Relaxed structures: BiIn2SbTe6

Sheets with different numbers of (001) layers were taken from layered BiIn2SbTe6, stacked as in the bulk. Indices refer to the conventional cell of the ordered crystal (Pm). On the hexagonal axes of the simpler crystal in which Sb and Bi aren't told apart, (001) is of the type {0001}. Each sheet stands free in vacuum, and its atoms and in-plane lattice relaxed.

BiIn2SbTe6 (Pm), relaxed in rVV10 (our DFT code):
{"group": "Pm", "cell": {"a": 7.616, "b": 4.413, "c": 10.419, "beta": 104.66}, "sites": [["Bi", "1a", 0.6006, 0, 0.8048], ["In", "1a", 0.4004, 0, 0.2067], ["In", "1b", 0.8984, 0.5, 0.1989], ["Sb", "1b", 0.0974, 0.5, 0.8011], ["Te", "1a", 0.0097, 0, 0.0089], ["Te", "1a", 0.2023, 0, 0.6326], ["Te", "1a", 0.7868, 0, 0.3513], ["Te", "1b", 0.2843, 0.5, 0.3558], ["Te", "1b", 0.5048, 0.5, 0.0099], ["Te", "1b", 0.7152, 0.5, 0.6299]]}

BiIn2SbTe6 (Pm), relaxed in r2SCAN+D4 (our DFT code):
{"group": "Pm", "cell": {"a": 7.446, "b": 4.308, "c": 10.604, "beta": 103.79}, "sites": [["Bi", "1a", 0.6041, 0, 0.8115], ["In", "1a", 0.3991, 0, 0.1986], ["In", "1b", 0.8965, 0.5, 0.1922], ["Sb", "1b", 0.1002, 0.5, 0.8091], ["Te", "1a", 0.0073, 0, 0.0094], ["Te", "1a", 0.2062, 0, 0.6469], ["Te", "1a", 0.7814, 0, 0.3379], ["Te", "1b", 0.2791, 0.5, 0.3405], ["Te", "1b", 0.5037, 0.5, 0.0105], ["Te", "1b", 0.7225, 0.5, 0.6434]]}

BiIn2SbTe6 (Pm), relaxed in HSE06+D3 (VASP):
{"group": "Pm", "cell": {"a": 7.414, "b": 4.291, "c": 10.463, "beta": 103.98}, "sites": [["Bi", "1a", 0.6038, 0, 0.8103], ["In", "1a", 0.3992, 0, 0.2009], ["In", "1b", 0.8961, 0.5, 0.1933], ["Sb", "1b", 0.0995, 0.5, 0.8075], ["Te", "1a", 0.0083, 0, 0.0088], ["Te", "1a", 0.2051, 0, 0.6446], ["Te", "1a", 0.7821, 0, 0.3401], ["Te", "1b", 0.2791, 0.5, 0.343], ["Te", "1b", 0.5043, 0.5, 0.0103], ["Te", "1b", 0.7225, 0.5, 0.6411]]}

A sheet of BiIn2SbTe6 (Pm), 1 layer, relaxed in r2SCAN+D3(BJ) (our DFT code):
10
Lattice="4.2935 0 0 0 7.4138 0 0 0 20.3152" pbc="T T F"
Te 2.147 1.201 6.587
Te 0 4.933 6.588
In 0 2.452 8.022
In 2.147 6.146 8.08
Te 0 0.036 10.013
Te 2.147 3.721 9.991
Sb 2.147 1.226 12.044
Bi 0 4.958 12.029
Te 0 2.419 13.734
Te 2.147 6.27 13.768

A sheet of BiIn2SbTe6 (Pm), 1 layer, relaxed in rVV10 (our DFT code):
10
Lattice="4.3686 0 0 0 7.5458 0 0 0 20.3152" pbc="T T F"
Te 2.184 1.228 6.506
Te 0 5.029 6.505
In 0 2.505 7.974
In 2.184 6.261 8.036
Te 0 0.03 10.019
Te 2.184 3.782 9.997
Sb 2.184 1.248 12.087
Bi 0 5.042 12.077
Te 0 2.458 13.812
Te 2.184 6.372 13.845

A sheet of BiIn2SbTe6 (Pm), 1 layer, relaxed in r2SCAN+D4 (our DFT code):
10
Lattice="4.3024 0 0 0 7.4224 0 0 0 20.3152" pbc="T T F"
Te 2.151 1.197 6.588
Te 0 4.931 6.589
In 0 2.448 8.022
In 2.151 6.147 8.077
Te 0 0.041 10.014
Te 2.151 3.733 9.993
Sb 2.151 1.229 12.045
Bi 0 4.965 12.031
Te 0 2.426 13.733
Te 2.151 6.283 13.767

A sheet of BiIn2SbTe6 (Pm), 1 layer, relaxed in HSE06+D3 (VASP):
10
Lattice="4.3659 0 0 0 7.388 0 0 0 20.3152" pbc="T T F"
Te 2.183 0.893 6.57
Te 0 4.589 6.568
In 0 2.139 7.969
In 2.183 5.834 7.975
Te 0 0.272 10.099
Te 2.183 3.939 10.069
Sb 2.183 1.383 12.052
Bi 0 5.066 12.066
Te 0 2.637 13.738
Te 2.183 6.494 13.75

A sheet of BiIn2SbTe6 (Pm), 2 layers, relaxed in r2SCAN+D3(BJ) (our DFT code):
20
Lattice="4.3032 0 0 0 7.4193 0 0 0 30.386" pbc="T T F"
Te 2.152 1.145 6.495
Te 0 4.878 6.498
In 0 2.394 7.93
In 2.152 6.094 7.984
Te 0 0.02 9.919
Te 2.152 3.703 9.897
Sb 2.152 1.197 11.945
Bi 0 4.93 11.927
Te 0 2.408 13.633
Te 2.152 6.249 13.666
Te 2.152 3.787 16.744
Te 0 0.101 16.773
In 0 5.032 18.194
In 2.152 1.323 18.257
Te 0 2.648 20.174
Te 2.152 6.331 20.162
Bi 0 0.142 22.195
Sb 2.152 3.833 22.21
Te 2.152 1.465 23.928
Te 0 5.029 23.894

A sheet of BiIn2SbTe6 (Pm), 2 layers, relaxed in rVV10 (our DFT code):
20
Lattice="4.3975 0 0 0 7.574 0 0 0 30.386" pbc="T T F"
Te 2.199 1.198 6.479
Te 0 5.013 6.485
In 0 2.473 7.939
In 2.199 6.251 8.001
Te 0 0.068 9.985
Te 2.199 3.822 9.961
Sb 2.199 1.261 12.05
Bi 0 5.068 12.019
Te 0 2.509 13.772
Te 2.199 6.402 13.797
Te 0 0.093 16.638
Te 2.199 3.854 16.602
In 0 5.119 18.098
In 2.199 1.334 18.167
Te 0 2.653 20.117
Te 2.199 6.417 20.108
Bi 0 0.097 22.18
Sb 2.199 3.869 22.191
Te 2.199 1.437 23.933
Te 0 5.08 23.899

A sheet of BiIn2SbTe6 (Pm), 2 layers, relaxed in r2SCAN+D4 (our DFT code):
20
Lattice="4.3122 0 0 0 7.4283 0 0 0 30.386" pbc="T T F"
Te 2.156 1.151 6.459
Te 0 4.886 6.462
In 0 2.399 7.894
In 2.156 6.105 7.944
Te 0 0.032 9.884
Te 2.156 3.723 9.863
Sb 2.156 1.208 11.912
Bi 0 4.945 11.896
Te 0 2.421 13.6
Te 2.156 6.269 13.632
Te 0 0.093 16.806
Te 2.156 3.786 16.778
In 0 5.029 18.227
In 2.156 1.316 18.288
Te 0 2.644 20.209
Te 2.156 6.334 20.198
Bi 0 0.132 22.232
Sb 2.156 3.827 22.246
Te 0 5.026 23.928
Te 2.156 1.458 23.963
